Relaxed structures from a DFT study of InP (F-43m) with Te on 6.25% of the P sites (1.2×10²¹ cm⁻³); periodic array of neutral dopants, at the undoped r2SCAN+rVV10 lattice

They can include metastable forms, forms that only their symmetry keeps from distorting, and reference structures, such as a clean host or a free molecule. Many lattices were held, and may come from another functional.

A doped cell (In16P15Te), relaxed in r2SCAN on the undoped crystal's lattice:
{"group": "I-43m", "cell": {"a": 11.771}, "sites": [["In", "8c", 0.1396, 0.1396, 0.8604], ["In", "24g", 0.1236, 0.1236, 0.3754], ["P", "6b", 0, 0, 0.5], ["P", "24g", 0.0016, 0.2527, 0.2527], ["Te", "2a", 0, 0, 0]]}
